Relaxed structures: Zr2SSeTe2

A uniaxial stress strained Zr2SSeTe2 along [11-20]. Positive strain is tensile. The atoms and the rest of the lattice relaxed, so that the only stress is the imposed one.

Zr2SSeTe2 (P3m1), relaxed in r2SCAN+D3(BJ) (our DFT code):
{"group": "P3m1", "cell": {"a": 3.854, "c": 12.835}, "sites": [["S", "1b", "1/3", "2/3", 0.6168], ["Se", "1b", "1/3", "2/3", 0.1241], ["Te", "1c", "2/3", "1/3", 0.3708], ["Te", "1c", "2/3", "1/3", 0.8626], ["Zr", "1a", 0, 0, 0.0082], ["Zr", "1a", 0, 0, 0.5176]]}

Zr2SSeTe2 (P3m1), relaxed in rVV10 (our DFT code):
{"group": "P3m1", "cell": {"a": 3.883, "c": 12.869}, "sites": [["S", "1b", "1/3", "2/3", 0.6184], ["Se", "1b", "1/3", "2/3", 0.1264], ["Te", "1c", "2/3", "1/3", 0.3685], ["Te", "1c", "2/3", "1/3", 0.86], ["Zr", "1a", 0, 0, 0.0082], ["Zr", "1a", 0, 0, 0.5185]]}

Zr2SSeTe2 (P3m1), relaxed in vdW-DF3-opt2 (Quantum ESPRESSO):
{"group": "P3m1", "cell": {"a": 3.814, "c": 12.773}, "sites": [["S", "1b", "1/3", "2/3", 0.6197], ["Se", "1b", "1/3", "2/3", 0.1274], ["Te", "1c", "2/3", "1/3", 0.3674], ["Te", "1c", "2/3", "1/3", 0.8593], ["Zr", "1a", 0, 0, 0.0082], ["Zr", "1a", 0, 0, 0.5179]]}

Zr2SSeTe2 (P3m1), relaxed in r2SCAN+D3(BJ)-ATM (our DFT code):
{"group": "P3m1", "cell": {"a": 3.861, "c": 12.914}, "sites": [["S", "1b", "1/3", "2/3", 0.6159], ["Se", "1b", "1/3", "2/3", 0.1232], ["Te", "1c", "2/3", "1/3", 0.3716], ["Te", "1c", "2/3", "1/3", 0.8635], ["Zr", "1a", 0, 0, 0.0082], ["Zr", "1a", 0, 0, 0.5175]]}

Zr2SSeTe2 (P3m1), relaxed in HSE06+D3(BJ) (our DFT code):
{"group": "P3m1", "cell": {"a": 3.776, "c": 12.303}, "sites": [["S", "1b", "1/3", "2/3", 0.6228], ["Se", "1b", "1/3", "2/3", 0.1314], ["Te", "1c", "2/3", "1/3", 0.3641], ["Te", "1c", "2/3", "1/3", 0.8563], ["Zr", "1a", 0, 0, 0.0084], ["Zr", "1a", 0, 0, 0.517]]}

Zr2SSeTe2 (P3m1), relaxed in rev-vdW-DF2 (CP2K):
{"group": "P3m1", "cell": {"a": 3.838, "c": 12.898}, "sites": [["S", "1b", "1/3", "2/3", 0.6185], ["Se", "1b", "1/3", "2/3", 0.1255], ["Te", "1c", "2/3", "1/3", 0.3697], ["Te", "1c", "2/3", "1/3", 0.8599], ["Zr", "1a", 0, 0, 0.0076], ["Zr", "1a", 0, 0, 0.5189]]}

Zr2SSeTe2 (P3m1), -1% uniaxial strain along [11-20], relaxed in r2SCAN+D3(BJ) (our DFT code):
{"group": "Cm", "cell": {"a": 6.689, "b": 3.816, "c": 12.865, "beta": 90.22}, "sites": [["S", "2a", 0.1668, 0.5, 0.3829], ["Se", "2a", 0.1669, 0.5, 0.8756], ["Te", "2a", 0.3332, 0, 0.1377], ["Te", "2a", 0.3334, 0, 0.6295], ["Zr", "2a", 0.4998, 0.5, 0.4825], ["Zr", "2a", 0.4999, 0.5, 0.9918]]}

Zr2SSeTe2 (P3m1), -1% uniaxial strain along [11-20], relaxed in rVV10 (our DFT code):
{"group": "Cm", "cell": {"a": 6.74, "b": 3.844, "c": 12.901, "beta": 90.23}, "sites": [["S", "2a", 0.1669, 0.5, 0.3812], ["Se", "2a", 0.1669, 0.5, 0.8733], ["Te", "2a", 0.3334, 0, 0.1402], ["Te", "2a", 0.3334, 0, 0.6317], ["Zr", "2a", 0.4997, 0.5, 0.9918], ["Zr", "2a", 0.4997, 0.5, 0.4816]]}

Zr2SSeTe2 (P3m1), -1% uniaxial strain along [11-20], relaxed in vdW-DF3-opt2 (Quantum ESPRESSO):
{"group": "Cm", "cell": {"a": 6.62, "b": 3.776, "c": 12.799, "beta": 90.22}, "sites": [["S", "2a", 0.167, 0.5, 0.3799], ["Se", "2a", 0.167, 0.5, 0.8722], ["Te", "2a", 0.3332, 0, 0.6329], ["Te", "2a", 0.3333, 0, 0.141], ["Zr", "2a", 0.4997, 0.5, 0.9918], ["Zr", "2a", 0.4998, 0.5, 0.4823]]}

Zr2SSeTe2 (P3m1), -1% uniaxial strain along [11-20], relaxed in r2SCAN+D3(BJ)-ATM (our DFT code):
{"group": "Cm", "cell": {"a": 6.7, "b": 3.822, "c": 12.943, "beta": 90.21}, "sites": [["S", "2a", 0.1669, 0.5, 0.3838], ["Se", "2a", 0.167, 0.5, 0.8765], ["Te", "2a", 0.3333, 0, 0.6287], ["Te", "2a", 0.3333, 0, 0.1367], ["Zr", "2a", 0.4997, 0.5, 0.9918], ["Zr", "2a", 0.4998, 0.5, 0.4826]]}

Zr2SSeTe2 (P3m1), -1% uniaxial strain along [11-20], relaxed in HSE06+D3(BJ) (our DFT code):
{"group": "Cm", "cell": {"a": 6.552, "b": 3.738, "c": 12.327, "beta": 90.28}, "sites": [["S", "2a", 0.1667, 0.5, 0.3767], ["Se", "2a", 0.1668, 0.5, 0.8683], ["Te", "2a", 0.3334, 0, 0.144], ["Te", "2a", 0.3337, 0, 0.6362], ["Zr", "2a", 0.4995, 0.5, 0.4831], ["Zr", "2a", 0.4999, 0.5, 0.9917]]}

Zr2SSeTe2 (P3m1), -1% uniaxial strain along [11-20], relaxed in rev-vdW-DF2 (CP2K):
{"group": "Cm", "cell": {"a": 6.661, "b": 3.799, "c": 12.928, "beta": 90.23}, "sites": [["S", "2a", 0.1669, 0.5, 0.3811], ["Se", "2a", 0.1669, 0.5, 0.8743], ["Te", "2a", 0.3333, 0, 0.1404], ["Te", "2a", 0.3335, 0, 0.6305], ["Zr", "2a", 0.4995, 0.5, 0.4812], ["Zr", "2a", 0.4999, 0.5, 0.9925]]}

Zr2SSeTe2 (P3m1), -0.5% uniaxial strain along [11-20], relaxed in r2SCAN+D3(BJ) (our DFT code):
{"group": "Cm", "cell": {"a": 6.682, "b": 3.835, "c": 12.849, "beta": 90.1}, "sites": [["S", "2a", 0.1668, 0.5, 0.3831], ["Se", "2a", 0.1669, 0.5, 0.8758], ["Te", "2a", 0.3333, 0, 0.1376], ["Te", "2a", 0.3334, 0, 0.6294], ["Zr", "2a", 0.4998, 0.5, 0.9918], ["Zr", "2a", 0.4999, 0.5, 0.4824]]}

Zr2SSeTe2 (P3m1), -0.5% uniaxial strain along [11-20], relaxed in rVV10 (our DFT code):
{"group": "Cm", "cell": {"a": 6.733, "b": 3.864, "c": 12.885, "beta": 90.12}, "sites": [["S", "2a", 0.1668, 0.5, 0.3814], ["Se", "2a", 0.1668, 0.5, 0.8735], ["Te", "2a", 0.3334, 0, 0.1401], ["Te", "2a", 0.3334, 0, 0.6316], ["Zr", "2a", 0.4998, 0.5, 0.9918], ["Zr", "2a", 0.4999, 0.5, 0.4816]]}

Zr2SSeTe2 (P3m1), -0.5% uniaxial strain along [11-20], relaxed in vdW-DF3-opt2 (Quantum ESPRESSO):
{"group": "Cm", "cell": {"a": 6.613, "b": 3.795, "c": 12.785, "beta": 90.11}, "sites": [["S", "2a", 0.1668, 0.5, 0.3801], ["Se", "2a", 0.1669, 0.5, 0.8724], ["Te", "2a", 0.3333, 0, 0.6327], ["Te", "2a", 0.3334, 0, 0.1408], ["Zr", "2a", 0.4998, 0.5, 0.4822], ["Zr", "2a", 0.4999, 0.5, 0.9918]]}

Zr2SSeTe2 (P3m1), -0.5% uniaxial strain along [11-20], relaxed in r2SCAN+D3(BJ)-ATM (our DFT code):
{"group": "Cm", "cell": {"a": 6.693, "b": 3.841, "c": 12.928, "beta": 90.1}, "sites": [["S", "2a", 0.1668, 0.5, 0.384], ["Se", "2a", 0.1669, 0.5, 0.8766], ["Te", "2a", 0.3333, 0, 0.1366], ["Te", "2a", 0.3334, 0, 0.6285], ["Zr", "2a", 0.4998, 0.5, 0.9918], ["Zr", "2a", 0.4999, 0.5, 0.4825]]}

Zr2SSeTe2 (P3m1), -0.5% uniaxial strain along [11-20], relaxed in HSE06+D3(BJ) (our DFT code):
{"group": "Cm", "cell": {"a": 6.545, "b": 3.757, "c": 12.31, "beta": 90.11}, "sites": [["S", "2a", 0.1668, 0.5, 0.3769], ["Se", "2a", 0.1669, 0.5, 0.8685], ["Te", "2a", 0.3334, 0, 0.1439], ["Te", "2a", 0.3334, 0, 0.6361], ["Zr", "2a", 0.4997, 0.5, 0.9917], ["Zr", "2a", 0.4998, 0.5, 0.483]]}

Zr2SSeTe2 (P3m1), -0.5% uniaxial strain along [11-20], relaxed in rev-vdW-DF2 (CP2K):
{"group": "Cm", "cell": {"a": 6.654, "b": 3.819, "c": 12.911, "beta": 90.12}, "sites": [["S", "2a", 0.1668, 0.5, 0.3813], ["Se", "2a", 0.1667, 0.5, 0.8745], ["Te", "2a", 0.3333, 0, 0.1403], ["Te", "2a", 0.3334, 0, 0.6304], ["Zr", "2a", 0.0001, 0, 0.9925], ["Zr", "2a", 0.4998, 0.5, 0.4811]]}

Zr2SSeTe2 (P3m1), +0.5% uniaxial strain along [11-20], relaxed in r2SCAN+D3(BJ) (our DFT code):
{"group": "Cm", "cell": {"a": 6.67, "b": 3.874, "c": 12.821, "beta": 90.11}, "sites": [["S", "2a", 0.3334, 0, 0.3834], ["Se", "2a", 0.3335, 0, 0.8761], ["Te", "2a", 0.1667, 0.5, 0.6291], ["Te", "2a", 0.1667, 0.5, 0.1373], ["Zr", "2a", 0, 0, 0.9918], ["Zr", "2a", 0.4997, 0.5, 0.4823]]}

Zr2SSeTe2 (P3m1), +0.5% uniaxial strain along [11-20], relaxed in rVV10 (our DFT code):
{"group": "Cm", "cell": {"a": 6.718, "b": 3.902, "c": 12.853, "beta": 90.13}, "sites": [["S", "2a", 0.3334, 0, 0.3818], ["Se", "2a", 0.3334, 0, 0.8737], ["Te", "2a", 0.1667, 0.5, 0.6314], ["Te", "2a", 0.1668, 0.5, 0.1399], ["Zr", "2a", 0.4998, 0.5, 0.4815], ["Zr", "2a", 0.4999, 0.5, 0.9917]]}

Zr2SSeTe2 (P3m1), +0.5% uniaxial strain along [11-20], relaxed in vdW-DF3-opt2 (Quantum ESPRESSO):
{"group": "Cm", "cell": {"a": 6.6, "b": 3.833, "c": 12.759, "beta": 90.12}, "sites": [["S", "2a", 0.3335, 0, 0.3805], ["Se", "2a", 0.3335, 0, 0.8727], ["Te", "2a", 0.1666, 0.5, 0.1405], ["Te", "2a", 0.1667, 0.5, 0.6324], ["Zr", "2a", 0.4998, 0.5, 0.9918], ["Zr", "2a", 0.4999, 0.5, 0.482]]}

Zr2SSeTe2 (P3m1), +0.5% uniaxial strain along [11-20], relaxed in r2SCAN+D3(BJ)-ATM (our DFT code):
{"group": "Cm", "cell": {"a": 6.681, "b": 3.88, "c": 12.899, "beta": 90.1}, "sites": [["S", "2a", 0.3334, 0, 0.3843], ["Se", "2a", 0.3336, 0, 0.877], ["Te", "2a", 0.1667, 0.5, 0.6282], ["Te", "2a", 0.1667, 0.5, 0.1363], ["Zr", "2a", 0.4998, 0.5, 0.4824], ["Zr", "2a", 0.5, 0.5, 0.9918]]}

Zr2SSeTe2 (P3m1), +0.5% uniaxial strain along [11-20], relaxed in HSE06+D3(BJ) (our DFT code):
{"group": "Cm", "cell": {"a": 6.535, "b": 3.795, "c": 12.286, "beta": 90.11}, "sites": [["S", "2a", 0.3334, 0, 0.3773], ["Se", "2a", 0.3335, 0, 0.8689], ["Te", "2a", 0.1666, 0.5, 0.1436], ["Te", "2a", 0.1667, 0.5, 0.6357], ["Zr", "2a", 0.4998, 0.5, 0.4829], ["Zr", "2a", 0.5, 0.5, 0.9917]]}

Zr2SSeTe2 (P3m1), +0.5% uniaxial strain along [11-20], relaxed in rev-vdW-DF2 (CP2K):
{"group": "Cm", "cell": {"a": 6.64, "b": 3.857, "c": 12.882, "beta": 90.11}, "sites": [["S", "2a", 0.3335, 0, 0.3817], ["Se", "2a", 0.3334, 0, 0.8747], ["Te", "2a", 0.1666, 0.5, 0.14], ["Te", "2a", 0.1668, 0.5, 0.6302], ["Zr", "2a", 0.4997, 0.5, 0.9924], ["Zr", "2a", 0.4998, 0.5, 0.481]]}

Zr2SSeTe2 (P3m1), +1% uniaxial strain along [11-20], relaxed in r2SCAN+D3(BJ) (our DFT code):
{"group": "Cm", "cell": {"a": 6.663, "b": 3.893, "c": 12.807, "beta": 90.21}, "sites": [["S", "2a", 0.3335, 0, 0.3836], ["Se", "2a", 0.3337, 0, 0.8763], ["Te", "2a", 0.1666, 0.5, 0.1371], ["Te", "2a", 0.1667, 0.5, 0.6289], ["Zr", "2a", 0.4996, 0.5, 0.4822], ["Zr", "2a", 0.4999, 0.5, 0.9918]]}

Zr2SSeTe2 (P3m1), +1% uniaxial strain along [11-20], relaxed in rVV10 (our DFT code):
{"group": "Cm", "cell": {"a": 6.711, "b": 3.922, "c": 12.837, "beta": 90.25}, "sites": [["S", "2a", 0.3334, 0, 0.382], ["Se", "2a", 0.3335, 0, 0.8738], ["Te", "2a", 0.1668, 0.5, 0.6313], ["Te", "2a", 0.1669, 0.5, 0.1398], ["Zr", "2a", 0.4997, 0.5, 0.4814], ["Zr", "2a", 0.4997, 0.5, 0.9917]]}

Zr2SSeTe2 (P3m1), +1% uniaxial strain along [11-20], relaxed in vdW-DF3-opt2 (Quantum ESPRESSO):
{"group": "Cm", "cell": {"a": 6.593, "b": 3.853, "c": 12.745, "beta": 90.24}, "sites": [["S", "2a", 0.3336, 0, 0.3807], ["Se", "2a", 0.3336, 0, 0.8729], ["Te", "2a", 0.1667, 0.5, 0.1404], ["Te", "2a", 0.1668, 0.5, 0.6323], ["Zr", "2a", 0.4996, 0.5, 0.482], ["Zr", "2a", 0.4997, 0.5, 0.9917]]}

Zr2SSeTe2 (P3m1), +1% uniaxial strain along [11-20], relaxed in r2SCAN+D3(BJ)-ATM (our DFT code):
{"group": "Cm", "cell": {"a": 6.674, "b": 3.899, "c": 12.885, "beta": 90.2}, "sites": [["S", "2a", 0.3335, 0, 0.3845], ["Se", "2a", 0.3337, 0, 0.8772], ["Te", "2a", 0.1666, 0.5, 0.1362], ["Te", "2a", 0.1667, 0.5, 0.6281], ["Zr", "2a", 0.4996, 0.5, 0.4823], ["Zr", "2a", 0.4999, 0.5, 0.9917]]}

Zr2SSeTe2 (P3m1), +1% uniaxial strain along [11-20], relaxed in HSE06+D3(BJ) (our DFT code):
{"group": "Cm", "cell": {"a": 6.53, "b": 3.814, "c": 12.272, "beta": 90.21}, "sites": [["S", "2a", 0.3335, 0, 0.3775], ["Se", "2a", 0.3338, 0, 0.8691], ["Te", "2a", 0.1665, 0.5, 0.1434], ["Te", "2a", 0.1667, 0.5, 0.6356], ["Zr", "2a", 0.4995, 0.5, 0.4828], ["Zr", "2a", 0.4999, 0.5, 0.9917]]}

Zr2SSeTe2 (P3m1), +1% uniaxial strain along [11-20], relaxed in rev-vdW-DF2 (CP2K):
{"group": "Cm", "cell": {"a": 6.633, "b": 3.876, "c": 12.866, "beta": 90.23}, "sites": [["S", "2a", 0.3336, 0, 0.3819], ["Se", "2a", 0.3335, 0, 0.8748], ["Te", "2a", 0.1667, 0.5, 0.1399], ["Te", "2a", 0.1669, 0.5, 0.6301], ["Zr", "2a", 0.4996, 0.5, 0.9923], ["Zr", "2a", 0.4996, 0.5, 0.481]]}

Zr2SSeTe2 (P3m1), +1% uniaxial strain along [11-20], other dimensions held, relaxed in r2SCAN+D3(BJ) (our DFT code):
{"group": "Cm", "cell": {"a": 6.676, "b": 3.893, "c": 12.835, "beta": 90.0}, "sites": [["S", "2a", 0.3342, 0, 0.616], ["Se", "2a", 0.3342, 0, 0.1233], ["Te", "2a", 0.1658, 0.5, 0.8632], ["Te", "2a", 0.1661, 0.5, 0.3714], ["Zr", "2a", 0.4998, 0.5, 0.5177], ["Zr", "2a", 0.4999, 0.5, 0.0082]]}

Zr2SSeTe2 (P3m1), +1% uniaxial strain along [11-20], other dimensions held, relaxed in rVV10 (our DFT code):
{"group": "Cm", "cell": {"a": 6.726, "b": 3.922, "c": 12.869, "beta": 90.0}, "sites": [["S", "2a", 0.3344, 0, 0.6176], ["Se", "2a", 0.3341, 0, 0.1258], ["Te", "2a", 0.1657, 0.5, 0.8606], ["Te", "2a", 0.1662, 0.5, 0.3691], ["Zr", "2a", 0, 0, 0.5185], ["Zr", "2a", 0.4996, 0.5, 0.0084]]}

Zr2SSeTe2 (P3m1), +1% uniaxial strain along [11-20], other dimensions held, relaxed in vdW-DF3-opt2 (Quantum ESPRESSO):
{"group": "Cm", "cell": {"a": 6.607, "b": 3.853, "c": 12.772, "beta": 90.0}, "sites": [["S", "2a", 0.3344, 0, 0.6189], ["Se", "2a", 0.3341, 0, 0.1268], ["Te", "2a", 0.1657, 0.5, 0.86], ["Te", "2a", 0.1661, 0.5, 0.368], ["Zr", "2a", 0.0001, 0, 0.518], ["Zr", "2a", 0.4996, 0.5, 0.0083]]}

Zr2SSeTe2 (P3m1), +1% uniaxial strain along [11-20], other dimensions held, relaxed in r2SCAN+D3(BJ)-ATM (our DFT code):
{"group": "Cm", "cell": {"a": 6.687, "b": 3.899, "c": 12.913, "beta": 90.0}, "sites": [["S", "2a", 0.3341, 0, 0.6151], ["Se", "2a", 0.3341, 0, 0.1225], ["Te", "2a", 0.1656, 0.5, 0.8642], ["Te", "2a", 0.166, 0.5, 0.3722], ["Zr", "2a", 0.0003, 0, 0.0083], ["Zr", "2a", 0.4998, 0.5, 0.5177]]}

Zr2SSeTe2 (P3m1), +1% uniaxial strain along [11-20], other dimensions held, relaxed in HSE06+D3(BJ) (our DFT code):
{"group": "Cm", "cell": {"a": 6.54, "b": 3.814, "c": 12.304, "beta": 90.0}, "sites": [["S", "2a", 0.3343, 0, 0.6222], ["Se", "2a", 0.3343, 0, 0.1305], ["Te", "2a", 0.1657, 0.5, 0.8569], ["Te", "2a", 0.1661, 0.5, 0.3648], ["Zr", "2a", 0.4998, 0.5, 0.0083], ["Zr", "2a", 0.4999, 0.5, 0.5172]]}

Zr2SSeTe2 (P3m1), +1% uniaxial strain along [11-20], other dimensions held, relaxed in rev-vdW-DF2 (CP2K):
{"group": "Cm", "cell": {"a": 6.647, "b": 3.876, "c": 12.898, "beta": 90.0}, "sites": [["S", "2a", 0.3343, 0, 0.6178], ["Se", "2a", 0.3342, 0, 0.1247], ["Te", "2a", 0.1658, 0.5, 0.8605], ["Te", "2a", 0.1662, 0.5, 0.3704], ["Zr", "2a", 0.4997, 0.5, 0.0076], ["Zr", "2a", 0.4998, 0.5, 0.5191]]}
